Relaxed structures: K4I3Cl

One point defect at a time was put into K4I3Cl: K vacancy (next to 2 Cl and 4 I); Cl vacancy; K interstitial. The perfect cell has 32 atoms. Its lattice was held, and the atoms relaxed.

A neutral K vacancy (next to 2 Cl and 4 I) in K4I3Cl (Pm-3m), 32-atom cell, spin-polarized, relaxed in PBE (GPAW):
{"group": "I4/mmm", "cell": {"a": 14.019, "c": 14.019}, "sites": [["Cl", "4d", 0, 0.5, 0.25], ["Cl", "4e", 0, 0, 0.2782], ["I", "8f", 0.25, 0.25, 0.25], ["I", "8i", 0, 0.2484, 0], ["I", "8j", 0, 0.2524, 0.5], ["K", "2b", 0, 0, 0.5], ["K", "4c", 0, 0.5, 0], ["K", "8h", 0.2486, 0.2486, 0], ["K", "16n", 0, 0.2394, 0.2499]]}

A neutral Cl vacancy in K4I3Cl (Pm-3m), 32-atom cell, spin-polarized, relaxed in PBE (GPAW):
{"group": "Im-3m", "cell": {"a": 14.019}, "sites": [["Cl", "6b", 0, 0, 0.5], ["I", "24h", 0, 0.2506, 0.2506], ["K", "8c", 0.25, 0.25, 0.25], ["K", "12d", 0, 0.25, 0.5], ["K", "12e", 0, 0, 0.2703]]}

A neutral K interstitial in K4I3Cl (Pm-3m), 32-atom cell, relaxed in PBE (GPAW):
{"group": "R3m", "cell": {"a": 19.826, "c": 12.141}, "sites": [["Cl", "3a", 0, 0, 0.662], ["Cl", "9b", 0.172, 0.3439, 0.1067], ["I", "9b", 0.0863, 0.1725, 0.4154], ["I", "9b", 0.1621, 0.081, 0.0831], ["I", "18c", 0.0032, 0.252, 0.7546], ["K", "3a", 0, 0, 0.2667], ["K", "3a", 0, 0, 0.8976], ["K", "9b", 0.1064, 0.2127, 0.9481], ["K", "9b", 0.1678, 0.0839, 0.5796], ["K", "9b", 0.168, 0.3359, 0.584], ["K", "18c", 0.0091, 0.2555, 0.2492]]}
